Relaxed structures: CdMnTe2

In CdMnTe2, every Te atom was replaced by S or Se. Each began in the structure of CdMnTe2, and the atoms and the lattice relaxed within its symmetry.

CdMnTe2 (I-42d), spin-polarized, relaxed in PBE (Quantum ESPRESSO):
{"group": "I-42d", "cell": {"a": 6.465, "c": 12.845}, "sites": [["Cd", "4b", 0, 0, 0.5], ["Mn", "4a", 0, 0, 0], ["Te", "8d", 0.2298, 0.75, 0.125]]}
